Relaxed structures: Ta3N5

Films of Ta3N5 with (001) faces were cut to different thicknesses. Each has the bulk's composition, and bare surfaces. The in-plane lattice was held at the bulk's, and all atoms relaxed.

The (001) surface of Ta3N5 (Cmcm), 5.1 Å film, relaxed in PBEsol (VASP):
8
Lattice="5.4676 -0.0005 0 -1.3787 3.6303 0 0 0 16.9075" pbc="T T F"
N 0.962 2.442 6.408
Ta 1.281 0.486 6.759
N 3.638 3.458 7.038
N 2.32 0.881 8.454
Ta 2.469 3.015 8.454
N 3.638 3.458 9.869
Ta 1.281 0.486 10.149
N 0.962 2.442 10.499

The (001) surface of Ta3N5 (Cmcm), 10.2 Å film, relaxed in PBEsol (VASP):
16
Lattice="5.4676 -0.0005 0 -1.3787 3.6303 0 0 0 22.0304" pbc="T T F"
N 1.177 2.524 6.503
Ta 1.368 0.52 6.735
N 3.78 3.513 7.161
Ta 2.339 2.965 8.308
N 2.319 0.881 8.403
N 3.668 3.47 9.79
N 1.152 2.515 10.217
Ta 1.316 0.5 10.501
Ta 2.773 3.13 11.53
N 2.937 1.115 11.814
N 0.421 0.16 12.241
N 1.77 2.749 13.627
Ta 1.75 0.665 13.722
N 0.309 0.117 14.869
Ta 2.721 3.11 15.295
N 2.912 1.106 15.528

The (001) surface of Ta3N5 (Cmcm), 15.4 Å film, relaxed in PBEsol (VASP):
24
Lattice="5.4676 -0.0005 0 -1.3787 3.6303 0 0 0 27.1534" pbc="T T F"
N 1.13 2.506 6.504
Ta 1.32 0.501 6.732
N 3.735 3.495 7.163
Ta 2.292 2.948 8.317
N 2.272 0.863 8.404
N 3.619 3.451 9.793
N 1.113 2.5 10.214
Ta 1.258 0.478 10.446
Ta 2.755 3.123 11.587
N 2.908 1.104 11.766
N 0.405 0.154 12.242
Ta 1.855 0.705 13.577
N 1.79 2.757 13.577
N 0.405 0.154 14.912
N 2.908 1.104 15.387
Ta 2.755 3.123 15.567
Ta 1.258 0.478 16.707
N 1.113 2.5 16.939
N 3.619 3.451 17.361
N 2.272 0.863 18.749
Ta 2.292 2.948 18.836
N 3.735 3.495 19.991
Ta 1.32 0.501 20.421
N 1.13 2.506 20.65
